Crystal record: Sc4V3As3 (P63mc)

The starting structure is that of Sc7P3 (P63mc), with the Sc on one of its sites replaced by V, and P replaced by As.

VASP relaxed the atoms and the lattice in PBE, with PBE PAW potentials (Sc_sv, V_pv, As), a 520 eV cutoff, Gaussian smearing of 0.1 eV and 4×4×5 k-points along the computed cell's own vectors. The spins are collinear and spin–orbit coupling is left out, so no moment has an orbital part. An atom's moment is the part within a sphere round it, so the atoms' moments needn't add up to the cell's.

Computing times, on virtual CPUs of a shared server
Method | k-points | Work | Runs | Total CPU time
PBE (VASP) | 4×4×5 | 1 cell of 20 atoms, relaxed | 6 | 5.4 h
A total includes any relaxation, mostly from another method's geometry, and further runs for band edges, spin states, other properties or references, whose cells and meshes can differ.

The PBE formation energy is against the pure elements, each relaxed by the same method, and has no fitted corrections. In a test on known compounds, such values lay typically 0.05 eV per atom from measured enthalpies, and over 0.18 in one case of ten. It doesn't show whether the crystal is stable against other compounds.

The crystal is hexagonal (P63mc). Its 20-atom cell in extended XYZ format, in Å:
20
Lattice="8.3579 0 0 -4.1789 7.2381 0 0 0 6.1058" pbc="T T T"
Sc 4.179 2.413 5.33
Sc 0 4.825 2.277
Sc 0 6.69 5.903
Sc 1.615 3.893 5.903
Sc -1.615 3.893 5.903
Sc 4.179 0.548 2.85
Sc 2.564 3.345 2.85
Sc 5.794 3.345 2.85
V 4.179 5.788 4.838
V 7.102 0.725 4.838
V 1.256 0.725 4.838
V 0 1.45 1.785
V -2.923 6.513 1.785
V 2.923 6.513 1.785
As 0 2.7 3.925
As -1.841 5.888 3.925
As 1.841 5.888 3.925
As 4.179 4.538 0.872
As 6.02 1.35 0.872
As 2.338 1.35 0.872

Spin moments in μB, in the same order of atoms:
PBE: 0.00 0.00 0.00 0.00 0.00 0.00 0.00 0.00 0.00 0.00 0.00 0.00 0.00 0.00 0.00 0.00 0.00 0.00 0.00 0.00

Property | Method and value
Net spin moment of the 20-atom cell | PBE gives 0.00 μB
Formation energy | PBE gives −0.488 eV/atom
Volume | PBE gives 18.47 Å³ per atom

In PBE the state given has no atom with a moment of 0.1 μB or more, and no gap or one of under 0.1 eV. Its spins started with sizes of 2.5 μB on V. The crystal was first relaxed from a start with parallel spins, and two other patterns of signs were then tried at that geometry. Both ended with much the same moments as the first. An order that wasn't tried may lie lower. The relaxation kept the symmetry of the atoms and their starting spins. Any distortions of under 0.02 Å were then averaged out.